Relaxed structures: Cs2Pb2STe2

In Cs2Pb2STe2, every Pb atom was replaced by Sr, Sn or Ba. Each began in the structure of Cs2Pb2STe2, and the atoms and the lattice relaxed within its symmetry.

Cs2Pb2STe2 (C2/m), relaxed in PBEsol (VASP):
{"group": "C2/m", "cell": {"a": 15.308, "b": 5.245, "c": 8.672, "beta": 121.18}, "sites": [["Cs", "4i", 0.0544, 0.5, 0.3079], ["Pb", "4i", 0.1957, 0, 0.0854], ["S", "2a", 0, 0, 0], ["Te", "4i", 0.1796, 0, 0.7119]]}

Cs2Sr2STe2 (C2/m), relaxed in PBEsol (VASP):
{"group": "C2/m", "cell": {"a": 16.596, "b": 5.037, "c": 8.803, "beta": 121.83}, "sites": [["Cs", "4i", 0.0365, 0.5, 0.312], ["S", "2a", 0, 0, 0], ["Sr", "4i", 0.1885, 0, 0.1001], ["Te", "4i", 0.1748, 0, 0.7165]]}

Cs2Sr2STe2 (C2/m), relaxed in HSE06 (VASP):
{"group": "C2/m", "cell": {"a": 16.814, "b": 5.147, "c": 9.048, "beta": 122.07}, "sites": [["Cs", "4i", 0.0475, 0.5, 0.3178], ["S", "2a", 0, 0, 0], ["Sr", "4i", 0.1858, 0, 0.0888], ["Te", "4i", 0.1824, 0, 0.7224]]}

Cs2Sn2STe2 (C2/m), relaxed in PBEsol (VASP):
{"group": "C2/m", "cell": {"a": 14.019, "b": 5.978, "c": 8.092, "beta": 125.15}, "sites": [["Cs", "4i", 0.0385, 0.5, 0.7936], ["S", "2a", 0, 0, 0], ["Sn", "4i", 0.2152, 0, 0.2999], ["Te", "4i", 0.2018, 0, 0.6423]]}

Cs2Sn2STe2 (C2/m), relaxed in HSE06 (VASP):
{"group": "C2/m", "cell": {"a": 14.078, "b": 6.154, "c": 8.485, "beta": 125.33}, "sites": [["Cs", "4i", 0.0407, 0.5, 0.2806], ["S", "2a", 0, 0, 0], ["Sn", "4i", 0.2155, 0, 0.1297], ["Te", "4i", 0.2066, 0, 0.7841]]}

Cs2Ba2STe2 (C2/m), unstable to distortion according to a learned potential, relaxed in PBEsol (VASP):
{"group": "C2/m", "cell": {"a": 16.924, "b": 5.369, "c": 7.453, "beta": 115.94}, "sites": [["Ba", "4i", 0.1936, 0, 0.1963], ["Cs", "4i", 0.0032, 0.5, 0.7355], ["S", "2a", 0, 0, 0], ["Te", "4i", 0.175, 0, 0.6754]]}

Cs2Ba2STe2 (C2/m), unstable to distortion according to a learned potential, relaxed in HSE06 (VASP):
{"group": "C2/m", "cell": {"a": 17.196, "b": 5.445, "c": 7.632, "beta": 115.63}, "sites": [["Ba", "4i", 0.1921, 0, 0.2024], ["Cs", "4i", 0.0101, 0.5, 0.7416], ["S", "2a", 0, 0, 0], ["Te", "4i", 0.1791, 0, 0.6782]]}

Cs2Ba2STe2 (C2/m), held on the lattice of Cs2Pb2STe2, relaxed in r2SCAN (VASP):
{"group": "C2/m", "cell": {"a": 15.498, "b": 5.385, "c": 8.695, "beta": 120.69}, "sites": [["Ba", "4i", 0.2053, 0, 0.1212], ["Cs", "4i", 0.0393, 0.5, 0.3024], ["S", "2a", 0, 0, 0], ["Te", "4i", 0.1628, 0, 0.6832]]}

Cs2Ba2STe2 (C2/m), held on the lattice of Cs2Pb2STe2, relaxed in PBEsol (VASP):
{"group": "C2/m", "cell": {"a": 15.31, "b": 5.249, "c": 8.667, "beta": 121.19}, "sites": [["Ba", "4i", 0.206, 0, 0.1171], ["Cs", "4i", 0.0406, 0.5, 0.3031], ["S", "2a", 0, 0, 0], ["Te", "4i", 0.1575, 0, 0.6804]]}

Cs2Ba2STe2 (C2/m), held on the lattice of Cs2Pb2STe2, relaxed in HSE06 (VASP):
{"group": "C2/m", "cell": {"a": 15.778, "b": 5.3, "c": 8.833, "beta": 120.83}, "sites": [["Ba", "4i", 0.202, 0, 0.1191], ["Cs", "4i", 0.0391, 0.5, 0.3056], ["S", "2a", 0, 0, 0], ["Te", "4i", 0.1611, 0, 0.6911]]}
